Computed properties of TaNb2CN2 (Imm2)

The starting structure is that of NbN (Fm-3m), with 1/3 of the Nb replaced by Ta and 1/3 of the N replaced by C in one ordered arrangement.

Method
We optimised the atoms and lattice with plane-wave PBE, keeping the symmetry. For comparison we relaxed it with the machine-learned potential PET-MAD-S 1.6 and r2SCAN.

Computing times, on virtual CPUs of a shared Intel Xeon (Granite Rapids) server
Method | k-points | One run
PBE | 13×13×13 | 3.4 min on 2 CPUs
r2SCAN | 13×13×13 | 2.3 min on 2 CPUs
PET-MAD-S 1.6 | n/a | under 1 s on 1 CPU
One run is the wall time to compute the 6-atom cell from scratch, at fixed geometry with those k-points, plus any analysis of its bands, orbitals and charges, which differs between methods.

The density of states is a broadened average over interpolated bands, and can be 20% or more from the value at the Fermi level itself. The formation energy's elemental references include diamond-cubic C.

Structure
The crystal is orthorhombic (Imm2). Its primitive cell in extended XYZ format, in Å:
6
Lattice="-3.1289 0 0 0 4.4055 0 1.5645 -2.2027 -4.8088" pbc="T T T"
C 0 0 -3.248
N 0 0 -0.046
N -1.564 2.203 -1.49
Nb 0 2.203 -3.169
Nb -1.564 0 -1.772
Ta -1.564 0 -4.703

Stability
At 0 K, PBE finds no imaginary vibration at the zone centre, though PET-MAD-S 1.6 finds it unstable, with imaginary vibration in a supercell of 24 atoms (down to 144i cm⁻¹).

Properties
Formation energy (eV/atom): PBE gives −0.875, PET-MAD-S 1.6 gives −1.031, r2SCAN gives −1.014
Volume per atom (Å³): PBE gives 11.05, PET-MAD-S 1.6 gives 11.03, r2SCAN gives 10.97
Bulk modulus (GPa): PBE gives 291, PET-MAD-S 1.6 gives 283
Density of states at E_F (states/eV per atom): PBE gives 0.32, r2SCAN gives 0.26
Shear modulus (GPa): PBE gives 152, PET-MAD-S 1.6 gives 126
Highest phonon at Γ (cm⁻¹): PBE gives 717, PET-MAD-S 1.6 gives 664

It has no band gap in PBE, and the states at the Fermi level are mainly Nb d and Ta d.